Relaxed structures: FePd2Ni5

One point defect at a time was put into FePd2Ni5: Fe vacancy; Ni vacancy (next to 4 Fe and 8 Ni); Pd vacancy. The perfect cell has 32 atoms. Its lattice was held, and the atoms relaxed.

FePd2Ni5 (I4/mmm), spin-polarized, relaxed in r2SCAN:
{"group": "I4/mmm", "cell": {"a": 3.664, "c": 14.142}, "sites": [["Fe", "2a", 0, 0, 0], ["Ni", "2b", 0, 0, 0.5], ["Ni", "8g", 0, 0.5, 0.1159], ["Pd", "4e", 0, 0, 0.2525]]}

A neutral Fe vacancy in FePd2Ni5 (I4/mmm), 32-atom cell, spin-polarized, relaxed in r2SCAN:
{"group": "C2/m", "cell": {"a": 10.365, "b": 10.365, "c": 7.531, "beta": 110.13}, "sites": [["Fe", "2b", 0, 0.5, 0], ["Fe", "4e", 0.25, 0.25, 0], ["Ni", "4g", 0, 0.2513, 0], ["Ni", "4i", 0.2489, 0.5, 0.0014], ["Ni", "8j", 0.0649, 0.1223, 0.7737], ["Ni", "8j", 0.067, 0.3748, 0.7678], ["Ni", "8j", 0.1777, 0.1216, 0.2246], ["Ni", "8j", 0.1829, 0.3744, 0.2333], ["Pd", "4i", 0.1254, 0, 0.5033], ["Pd", "4i", 0.1273, 0.5, 0.5071], ["Pd", "8j", 0.1241, 0.2495, 0.4965]]}

A neutral Fe vacancy in FePd2Ni5 (I4/mmm), 32-atom cell, spin-polarized, relaxed in PBEsol:
{"group": "C2/m", "cell": {"a": 10.307, "b": 10.307, "c": 7.461, "beta": 110.2}, "sites": [["Fe", "2b", 0, 0.5, 0], ["Fe", "4e", 0.25, 0.25, 0], ["Ni", "4g", 0, 0.2527, 0], ["Ni", "4i", 0.2473, 0.5, 0.0008], ["Ni", "8j", 0.0655, 0.1225, 0.7744], ["Ni", "8j", 0.0669, 0.3746, 0.7674], ["Ni", "8j", 0.1781, 0.1221, 0.2242], ["Ni", "8j", 0.1832, 0.3744, 0.2335], ["Pd", "4i", 0.1248, 0, 0.5014], ["Pd", "4i", 0.127, 0.5, 0.5056], ["Pd", "8j", 0.1246, 0.2494, 0.4984]]}

A neutral Ni vacancy (next to 4 Fe and 8 Ni) in FePd2Ni5 (I4/mmm), 32-atom cell, spin-polarized, relaxed in r2SCAN:
{"group": "C2/m", "cell": {"a": 10.365, "b": 10.365, "c": 7.531, "beta": 110.13}, "sites": [["Fe", "4g", 0, 0.2503, 0], ["Fe", "4i", 0.2499, 0.5, 0.0019], ["Ni", "2b", 0, 0.5, 0], ["Ni", "4e", 0.25, 0.25, 0], ["Ni", "8j", 0.0645, 0.1221, 0.7723], ["Ni", "8j", 0.0668, 0.3754, 0.7679], ["Ni", "8j", 0.1784, 0.1213, 0.2265], ["Ni", "8j", 0.1824, 0.3747, 0.2328], ["Pd", "4i", 0.1233, 0, 0.4943], ["Pd", "4i", 0.1246, 0.5, 0.4973], ["Pd", "8j", 0.1264, 0.2496, 0.5052]]}

A neutral Ni vacancy (next to 4 Fe and 8 Ni) in FePd2Ni5 (I4/mmm), 32-atom cell, spin-polarized, relaxed in PBEsol:
{"group": "C2/m", "cell": {"a": 10.307, "b": 10.307, "c": 7.461, "beta": 110.2}, "sites": [["Fe", "4g", 0, 0.2512, 0], ["Fe", "4i", 0.249, 0.5, 0.001], ["Ni", "2b", 0, 0.5, 0], ["Ni", "4e", 0.25, 0.25, 0], ["Ni", "8j", 0.0655, 0.1224, 0.7741], ["Ni", "8j", 0.0671, 0.3748, 0.7678], ["Ni", "8j", 0.1785, 0.122, 0.2251], ["Ni", "8j", 0.183, 0.3746, 0.2327], ["Pd", "4i", 0.1232, 0, 0.4948], ["Pd", "4i", 0.1251, 0.5, 0.4986], ["Pd", "8j", 0.1261, 0.2495, 0.5041]]}

A neutral Pd vacancy in FePd2Ni5 (I4/mmm), 32-atom cell, spin-polarized, relaxed in r2SCAN:
31
Lattice="0 7.3289 0 7.3289 0 0 -1.8322 -1.8322 -7.0709" pbc="T T T"
Ni 0.007 -0.006 -7.066
Fe 1.827 1.836 -7.066
Ni 3.658 3.672 -7.066
Fe -1.828 5.491 -7.066
Fe 1.828 5.492 -7.05
Ni 1.829 0.013 -5.404
Ni 5.5 0.02 -5.441
Ni -0.021 1.839 -5.438
Ni 3.685 1.835 -5.441
Ni 5.504 3.643 -5.438
Ni 1.825 3.652 -5.402
Ni -0.013 5.489 -5.402
Ni 3.677 5.493 -5.404
Pd -0.103 0.103 -3.563
Pd 3.767 0.103 -3.57
Pd -0.102 3.562 -3.555
Pd 3.767 3.561 -3.563
Pd 1.832 1.832 -3.499
Pd 1.832 5.497 -3.513
Pd 5.496 5.496 -3.499
Ni 1.837 0.01 -1.665
Ni 1.841 3.655 -1.664
Ni -0.01 5.505 -1.664
Ni 3.674 5.501 -1.665
Ni 5.492 0.011 -1.638
Ni -0.009 1.825 -1.635
Ni 3.675 1.827 -1.638
Ni 5.489 3.655 -1.635
Ni 5.49 1.826 -0.003
Fe 0.005 3.669 -0.021
Ni 1.838 5.503 -0.021

A neutral Pd vacancy in FePd2Ni5 (I4/mmm), 32-atom cell, spin-polarized, relaxed in PBEsol:
31
Lattice="0 7.2882 0 7.2882 0 0 -1.8221 -1.8221 -7.0022" pbc="T T T"
Ni 3.637 -0.008 -6.995
Fe 1.816 1.826 -6.998
Fe -1.818 5.46 -6.998
Fe 1.817 5.461 -6.983
Ni 1.816 0.011 -5.352
Ni 5.472 0.019 -5.392
Ni -0.019 1.828 -5.387
Ni 3.663 1.828 -5.392
Ni 1.816 3.633 -5.351
Ni 5.472 3.625 -5.387
Ni -0.011 5.46 -5.351
Ni 3.655 5.46 -5.352
Pd -0.102 0.102 -3.523
Pd 3.745 0.101 -3.532
Pd 1.822 1.822 -3.474
Pd -0.101 3.543 -3.515
Pd 3.746 3.542 -3.523
Pd 1.822 5.466 -3.482
Pd 5.466 5.466 -3.474
Ni 1.827 0.007 -1.649
Ni 5.46 0.016 -1.62
Ni -0.015 1.815 -1.615
Ni 3.66 1.816 -1.62
Ni 1.829 3.638 -1.647
Ni 5.46 3.629 -1.615
Ni -0.006 5.473 -1.647
Ni 3.651 5.471 -1.649
Ni 1.83 1.816 -0.001
Fe 0.006 3.65 -0.019
Ni 1.829 5.473 -0.017
Ni 5.46 5.474 -0.001
